Relaxed structures: NiMn

Films of NiMn with (110) faces were cut to different thicknesses. Each has the bulk's composition, and bare surfaces. The in-plane lattice was held at the bulk's, and all atoms relaxed.

The (110) surface of NiMn (Pm-3m), 6.1 Å film, spin-polarized, relaxed in PBEsol (VASP):
6
Lattice="2.8695 0 0 0 4.0581 0 0 0 17.0583" pbc="T T F"
Mn 1.435 0 6.456
Ni 0 2.029 6.637
Ni 0 0 8.529
Mn 1.435 2.029 8.529
Ni 0 2.029 10.421
Mn 1.435 0 10.603

The (110) surface of NiMn (Pm-3m), 8.1 Å film, spin-polarized, relaxed in PBEsol (VASP):
8
Lattice="2.8695 0 0 0 4.0581 0 0 0 19.0874" pbc="T T F"
Mn 1.435 0 6.434
Ni 0 2.029 6.653
Ni 0 0 8.504
Mn 1.435 2.029 8.543
Mn 1.435 0 10.544
Ni 0 2.029 10.584
Ni 0 0 12.434
Mn 1.435 2.029 12.653

The (110) surface of NiMn (Pm-3m), 10.1 Å film, spin-polarized, relaxed in PBEsol (VASP):
10
Lattice="2.8695 0 0 0 4.0581 0 0 0 21.1165" pbc="T T F"
Mn 1.435 0 6.442
Ni 0 2.029 6.643
Ni 0 0 8.526
Mn 1.435 2.029 8.531
Mn 1.435 0 10.558
Ni 0 2.029 10.558
Ni 0 0 12.59
Mn 1.435 2.029 12.586
Ni 0 2.029 14.474
Mn 1.435 0 14.675

The (110) surface of NiMn (Pm-3m), 12.2 Å film, spin-polarized, relaxed in PBEsol (VASP):
12
Lattice="2.8695 0 0 0 4.0581 0 0 0 23.1457" pbc="T T F"
Mn 1.435 0 6.439
Ni 0 2.029 6.652
Ni 0 0 8.52
Mn 1.435 2.029 8.537
Mn 1.435 0 10.548
Ni 0 2.029 10.58
Ni 0 0 12.566
Mn 1.435 2.029 12.598
Mn 1.435 0 14.608
Ni 0 2.029 14.625
Ni 0 0 16.494
Mn 1.435 2.029 16.707
